Relaxed structures: Cu2SnS3

Films of Cu2SnS3 with (010) faces were cut to different thicknesses. Each has the bulk's composition, and bare surfaces. The in-plane lattice was held at the bulk's, and all atoms relaxed.

The (010) surface of Cu2SnS3 (Cc), 5.7 Å film, relaxed in PBEsol (GPAW):
12
Lattice="6.6293 -0.0001 0 -2.2255 6.2195 0 0 0 16.8556" pbc="T T F"
S 0.04 2.36 6.332
S 2.107 5.304 6.373
Cu 1.986 3.184 7.047
Sn 6.349 0.128 7.095
S 3.496 2.078 8.33
Cu -0.905 2.822 8.401
S -0.932 5.188 8.525
Cu 1.297 5.932 8.455
Cu 6.413 0.074 9.809
Sn 1.922 3.238 9.76
S -0.095 2.195 10.483
S 2.242 5.469 10.524

The (010) surface of Cu2SnS3 (Cc), 11.4 Å film, relaxed in PBEsol (GPAW):
24
Lattice="6.6293 -0.0001 0 -2.2255 6.2195 0 0 0 22.5745" pbc="T T F"
S 2.061 5.292 6.344
S 0.007 2.348 6.38
Cu 1.902 3.226 7.082
Sn 6.239 0.143 7.18
S 3.416 2.143 8.32
Cu 5.551 2.958 8.289
Cu 1.217 6.053 8.322
S -0.963 5.252 8.518
S -0.009 2.147 10.217
Sn 2.318 3.09 10.25
S 2.178 5.5 10.346
Cu 4.406 6.039 10.259
S -1.136 5.5 12.228
Sn -0.997 3.09 12.324
Cu 1.091 6.039 12.316
S 3.305 2.146 12.357
S 2.352 5.252 14.056
S 0.102 2.143 14.254
Cu 2.236 2.958 14.285
Cu -2.098 6.053 14.252
Sn 2.925 0.143 15.394
Cu 5.217 3.226 15.492
S 3.322 2.348 16.195
S -1.254 5.293 16.23

The (010) surface of Cu2SnS3 (Cc), 17.2 Å film, relaxed in PBEsol (GPAW):
36
Lattice="6.6293 -0.0001 0 -2.2255 6.2195 0 0 0 28.2934" pbc="T T F"
S 2.054 5.262 6.325
S -0.034 2.342 6.397
Cu 1.873 3.205 7.081
Sn 6.212 0.13 7.194
S 3.414 2.161 8.318
Cu 5.551 2.996 8.316
Cu 1.226 6.084 8.286
S -0.956 5.278 8.521
S -0.046 2.157 10.244
Sn 2.288 3.083 10.248
S 2.18 5.497 10.314
Cu 4.405 6.054 10.258
S -1.141 5.507 12.223
Cu 1.068 6.072 12.214
S 3.258 2.145 12.366
Sn -1.046 3.096 12.351
S 2.264 5.3 14.002
Cu 4.377 6.14 14.101
Cu 2.175 3.03 14.193
S 0.062 2.19 14.291
S -1.17 5.255 15.927
Sn 1.156 6.206 15.943
S 3.286 2.397 16.07
Cu 5.496 2.962 16.079
S -0.022 2.387 17.98
Cu 2.203 2.944 18.036
S 2.156 5.266 18.05
Sn -2.139 6.192 18.045
S 3.471 2.168 19.772
Cu -0.976 2.975 20.007
S -1.014 5.271 19.975
Cu 1.124 6.106 19.978
Sn 1.784 3.24 21.099
Cu 6.3 0.095 21.213
S 2.168 5.451 21.896
S -0.148 2.152 21.969
